Computed properties of AgTe2Se (I4/mmm)

AgTe2Se was built from AgTe3 (R3m) by replacing 33.3% of the Te by Se in an ordered pattern.

Method
VASP relaxed the cell in PBE, with PBE PAW potentials (Se, Ag, Te), a 450 eV cutoff, Gaussian smearing of 0.1 eV. A copy was also relaxed with the machine-learned potential MACE-MPA-0.

Computing times, on virtual CPUs of a shared server
Method | k-points | One run
PBE (VASP) | 9×9×9 | not given
r2SCAN (GPAW) | 9×9×9 | 16 min on 2 CPUs
MACE-MPA-0 | n/a | under 1 s on 1 CPU
One run is the wall time to compute the 4-atom cell from scratch, at fixed geometry with those k-points, plus any analysis of its bands, orbitals and charges, which differs between methods.

The density of states is a broadened average over interpolated bands, and can be 20% or more from the value at the Fermi level itself.

Properties
Method | Formation energy (eV/atom) | Volume per atom (Å³) | Bulk modulus (GPa) | Density of states within 0.4 eV of E_F (states/eV per atom)
PBE | −0.033 | 26.39 | n/a | 0.43
MACE-MPA-0 | −0.047 | 26.41 | 50 | n/a

It has no band gap in PBE, and the states at the Fermi level are mainly Te p, Se p and Ag d.

Stability
At 0 K, PBE finds no imaginary vibration at the zone centre, though MACE-MPA-0 finds it unstable, with imaginary vibration in a supercell of 32 atoms (down to 31i cm⁻¹).

Structure
The crystal is tetragonal, I4/mmm (No. 139), with a = 5.837 Å, c = 6.197 Å. Its sites are Ag 2a (0, 0, 0); Se 2b (0, 0, 1/2); Te 4c (0, 1/2, 0).